Relaxed structures: Ba2ScNbO6

A uniaxial stress strained Ba2ScNbO6 along [110]. Positive strain is tensile. The atoms and the rest of the lattice relaxed, so that the only stress is the imposed one.

Ba2ScNbO6 (P4/mmm), +1% uniaxial strain along [110], relaxed in PBEsol (VASP):
{"group": "Cmmm", "cell": {"a": 5.767, "b": 5.841, "c": 8.229}, "sites": [["Ba", "4l", 0, 0.5, 0.2699], ["Nb", "2a", 0, 0, 0], ["O", "4e", 0.25, 0.25, 0], ["O", "4f", 0.25, 0.25, 0.5], ["O", "4k", 0, 0, 0.235], ["Sc", "2d", 0, 0, 0.5]]}

Ba2ScNbO6 (P4/mmm), +2% uniaxial strain along [110], relaxed in r2SCAN (VASP):
{"group": "Cmmm", "cell": {"a": 5.792, "b": 5.938, "c": 8.268}, "sites": [["Ba", "4l", 0, 0.5, 0.2692], ["Nb", "2a", 0, 0, 0], ["O", "4e", 0.25, 0.25, 0], ["O", "4f", 0.25, 0.25, 0.5], ["O", "4k", 0, 0, 0.2338], ["Sc", "2d", 0, 0, 0.5]]}

Ba2ScNbO6 (P4/mmm), +2% uniaxial strain along [110], relaxed in PBEsol (VASP):
{"group": "Cmmm", "cell": {"a": 5.751, "b": 5.899, "c": 8.213}, "sites": [["Ba", "4l", 0, 0.5, 0.2698], ["Nb", "2a", 0, 0, 0], ["O", "4e", 0.25, 0.25, 0], ["O", "4f", 0.25, 0.25, 0.5], ["O", "4k", 0, 0, 0.2352], ["Sc", "2d", 0, 0, 0.5]]}

Ba2ScNbO6 (P4/mmm), +3% uniaxial strain along [110], relaxed in r2SCAN (VASP):
{"group": "Cmmm", "cell": {"a": 5.779, "b": 5.996, "c": 8.25}, "sites": [["Ba", "4l", 0, 0.5, 0.2692], ["Nb", "2a", 0, 0, 0], ["O", "4e", 0.25, 0.25, 0], ["O", "4f", 0.25, 0.25, 0.5], ["O", "4k", 0, 0, 0.2339], ["Sc", "2d", 0, 0, 0.5]]}

Ba2ScNbO6 (P4/mmm), +3% uniaxial strain along [110], relaxed in PBEsol (VASP):
{"group": "Cmmm", "cell": {"a": 5.735, "b": 5.957, "c": 8.198}, "sites": [["Ba", "4l", 0, 0.5, 0.2698], ["Nb", "2a", 0, 0, 0], ["O", "4e", 0.25, 0.25, 0], ["O", "4f", 0.25, 0.25, 0.5], ["O", "4k", 0, 0, 0.2353], ["Sc", "2d", 0, 0, 0.5]]}

Ba2ScNbO6 (P4/mmm), +3% uniaxial strain along [110], other dimensions held, relaxed in r2SCAN (VASP):
{"group": "Cmmm", "cell": {"a": 5.821, "b": 5.996, "c": 8.305}, "sites": [["Ba", "4l", 0, 0.5, 0.2692], ["Nb", "2a", 0, 0, 0], ["O", "4e", 0.25, 0.25, 0], ["O", "4f", 0.25, 0.25, 0.5], ["O", "4k", 0, 0, 0.2331], ["Sc", "2d", 0, 0, 0.5]]}

Ba2ScNbO6 (P4/mmm), +3% uniaxial strain along [110], other dimensions held, relaxed in PBEsol (VASP):
{"group": "Cmmm", "cell": {"a": 5.783, "b": 5.957, "c": 8.246}, "sites": [["Ba", "4l", 0, 0.5, 0.2699], ["Nb", "2a", 0, 0, 0], ["O", "4e", 0.25, 0.25, 0], ["O", "4f", 0.25, 0.25, 0.5], ["O", "4k", 0, 0, 0.2345], ["Sc", "2d", 0, 0, 0.5]]}
